Relaxed structures: Ag2CuZn3

Films of Ag2CuZn3 with (010) faces were cut to different thicknesses. Each has the bulk's composition, and bare surfaces. Indices refer to the conventional cell of the ordered crystal (Cmmm). On the cubic axes of the simpler crystal in which Cu and Ag aren't told apart, (010) is of the type {110}. The in-plane lattice was held at the bulk's, and all atoms relaxed.

Ag2CuZn3 (Cmmm), relaxed in PBEsol:
{"group": "Cmmm", "cell": {"a": 4.216, "b": 12.634, "c": 6.415}, "sites": [["Ag", "2a", 0, 0, 0], ["Ag", "2d", 0, 0, 0.5], ["Ag", "4j", 0, 0.3346, 0.5], ["Cu", "4i", 0, 0.3402, 0], ["Zn", "4l", 0, 0.5, 0.2413], ["Zn", "8n", 0, 0.1753, 0.2248]]}

The (010) surface of Ag2CuZn3 (Cmmm), 6.3 Å film, relaxed in r2SCAN:
12
Lattice="6.4348 0 0 0 4.2467 0 0 0 17.4311" pbc="T T F"
Zn 1.443 2.123 6.453
Zn 4.992 2.123 6.453
Ag 3.217 0 6.551
Cu 0 0 6.745
Zn 1.585 0 8.716
Zn 4.849 0 8.716
Ag 0 2.123 8.716
Ag 3.217 2.123 8.716
Cu 0 0 10.686
Ag 3.217 0 10.88
Zn 1.443 2.123 10.978
Zn 4.992 2.123 10.978

The (010) surface of Ag2CuZn3 (Cmmm), 6.3 Å film, relaxed in PBEsol:
12
Lattice="6.4161 0 0 0 4.2159 0 0 0 17.4311" pbc="T T F"
Zn 1.457 2.108 6.481
Zn 4.959 2.108 6.481
Ag 3.208 0 6.578
Cu 0 0 6.762
Zn 1.585 0 8.716
Zn 4.831 0 8.716
Ag 0 2.108 8.716
Ag 3.208 2.108 8.716
Cu 0 0 10.669
Ag 3.208 0 10.853
Zn 1.457 2.108 10.95
Zn 4.959 2.108 10.95

The (010) surface of Ag2CuZn3 (Cmmm), 12.6 Å film, relaxed in r2SCAN:
24
Lattice="6.4348 0 0 0 4.2467 0 0 0 23.7489" pbc="T T F"
Zn 1.42 2.123 6.444
Zn 5.015 2.123 6.444
Ag 3.217 0 6.466
Cu 0 0 6.622
Zn 1.562 0 8.583
Zn 4.873 0 8.583
Ag 3.217 2.123 8.677
Ag 0 2.123 8.772
Cu 0 0 10.656
Ag 3.217 0 10.749
Zn 1.443 2.123 10.974
Zn 4.992 2.123 10.974
Zn 1.443 0 12.775
Zn 4.992 0 12.775
Ag 3.217 2.123 13
Cu 0 2.123 13.093
Ag 0 0 14.976
Ag 3.217 0 15.072
Zn 1.562 2.123 15.166
Zn 4.873 2.123 15.166
Cu 0 2.123 17.127
Zn 1.42 0 17.305
Zn 5.015 0 17.305
Ag 3.217 2.123 17.283

The (010) surface of Ag2CuZn3 (Cmmm), 12.6 Å film, relaxed in PBEsol:
24
Lattice="6.4161 0 0 0 4.2159 0 0 0 23.7489" pbc="T T F"
Ag 3.208 0 6.526
Zn 1.441 2.108 6.487
Zn 4.975 2.108 6.487
Cu 0 0 6.675
Zn 1.565 0 8.627
Zn 4.851 0 8.627
Ag 3.208 2.108 8.715
Ag 0 2.108 8.781
Cu 0 0 10.673
Ag 3.208 0 10.771
Zn 1.447 2.108 10.966
Zn 4.969 2.108 10.966
Zn 1.447 0 12.782
Zn 4.969 0 12.782
Ag 3.208 2.108 12.978
Cu 0 2.108 13.076
Ag 0 0 14.968
Ag 3.208 0 15.033
Zn 1.565 2.108 15.122
Zn 4.851 2.108 15.122
Cu 0 2.108 17.074
Ag 3.208 2.108 17.223
Zn 1.441 0 17.261
Zn 4.975 0 17.261

The (010) surface of Ag2CuZn3 (Cmmm), 19.0 Å film, relaxed in r2SCAN:
36
Lattice="6.4348 0 0 0 4.2467 0 0 0 30.0666" pbc="T T F"
Zn 1.436 2.123 6.416
Zn 4.998 2.123 6.416
Ag 3.217 0 6.461
Cu 0 0 6.622
Zn 1.564 0 8.584
Zn 4.871 0 8.584
Ag 0 2.123 8.716
Ag 3.217 2.123 8.666
Cu 0 0 10.647
Ag 3.217 0 10.738
Zn 1.441 2.123 10.915
Zn 4.994 2.123 10.915
Zn 1.431 0 12.778
Zn 5.004 0 12.778
Ag 3.217 2.123 12.914
Cu 0 2.123 13.016
Ag 0 0 15.033
Ag 3.217 0 15.033
Zn 1.561 2.123 15.033
Zn 4.873 2.123 15.033
Cu 0 2.123 17.051
Ag 3.217 2.123 17.153
Zn 1.431 0 17.289
Zn 5.004 0 17.289
Zn 1.441 2.123 19.151
Zn 4.994 2.123 19.151
Ag 3.217 0 19.329
Cu 0 0 19.419
Ag 0 2.123 21.351
Ag 3.217 2.123 21.401
Zn 1.564 0 21.483
Zn 4.871 0 21.483
Cu 0 0 23.445
Ag 3.217 0 23.605
Zn 1.436 2.123 23.651
Zn 4.998 2.123 23.651

The (010) surface of Ag2CuZn3 (Cmmm), 19.0 Å film, relaxed in PBEsol:
36
Lattice="6.4161 0 0 0 4.2159 0 0 0 30.0666" pbc="T T F"
Ag 3.208 0 6.543
Zn 1.453 2.108 6.487
Zn 4.964 2.108 6.487
Cu 0 0 6.697
Zn 1.565 0 8.648
Zn 4.851 0 8.648
Ag 3.208 2.108 8.724
Ag 0 2.108 8.755
Cu 0 0 10.691
Ag 3.208 0 10.781
Zn 1.447 2.108 10.939
Zn 4.969 2.108 10.939
Zn 1.439 0 12.806
Zn 4.977 0 12.806
Ag 3.208 2.108 12.93
Cu 0 2.108 13.026
Ag 0 0 15.033
Ag 3.208 0 15.033
Zn 1.561 2.108 15.033
Zn 4.856 2.108 15.033
Cu 0 2.108 17.04
Ag 3.208 2.108 17.136
Zn 1.439 0 17.261
Zn 4.977 0 17.261
Zn 1.447 2.108 19.127
Zn 4.969 2.108 19.127
Ag 3.208 0 19.285
Cu 0 0 19.375
Ag 0 2.108 21.311
Ag 3.208 2.108 21.342
Zn 1.565 0 21.418
Zn 4.851 0 21.418
Cu 0 0 23.37
Ag 3.208 0 23.523
Zn 1.453 2.108 23.58
Zn 4.964 2.108 23.58
